Relaxed structures: GaAlP2

Films of GaAlP2 with (11-20) faces were cut to different thicknesses. Each has the bulk's composition, and bare surfaces. The in-plane lattice was held at the bulk's, and all atoms relaxed.

The (11-20) surface of GaAlP2 (P3m1), 9.6 Å film, relaxed in PBEsol (VASP):
20
Lattice="6.3329 0 0 0 6.6623 0 0 0 20.693" pbc="T T F"
P 3.954 1.216 6.337
P 0.802 5.443 6.318
Ga 2.956 5.904 6.946
Al 6.128 0.746 6.955
Al 0.083 4.482 8.349
P 0.86 2.24 8.405
Ga 3.242 2.184 8.366
P 4.02 4.427 8.411
Al 0.072 1.127 10.346
P 4.015 1.124 10.346
P 0.844 5.54 10.346
Ga 3.224 5.549 10.346
P 0.86 2.24 12.288
Ga 3.242 2.184 12.327
P 4.02 4.427 12.282
Al 0.083 4.482 12.344
Al 6.128 0.746 13.738
Ga 2.956 5.904 13.747
P 3.954 1.216 14.356
P 0.802 5.443 14.375

The (11-20) surface of GaAlP2 (P3m1), 11.5 Å film, relaxed in PBEsol (VASP):
24
Lattice="6.3329 0 0 0 6.6623 0 0 0 22.6162" pbc="T T F"
P 3.948 1.212 6.341
P 0.795 5.447 6.304
Ga 2.948 5.899 6.946
Al 6.123 0.746 6.962
Al 0.068 4.473 8.323
P 0.845 2.235 8.424
Ga 3.225 2.192 8.357
P 4.008 4.43 8.42
P 4.007 1.116 10.328
P 0.841 5.551 10.305
Al 0.058 1.125 10.377
Ga 3.214 5.548 10.367
Ga 3.214 2.217 12.249
Al 0.058 4.456 12.239
P 0.841 2.22 12.311
P 4.007 4.447 12.288
P 4.008 1.099 14.197
P 0.845 5.566 14.192
Al 0.068 1.142 14.293
Ga 3.225 5.523 14.259
Ga 2.948 2.568 15.67
Al 6.123 4.077 15.654
P 0.795 2.116 16.313
P 3.948 4.543 16.276
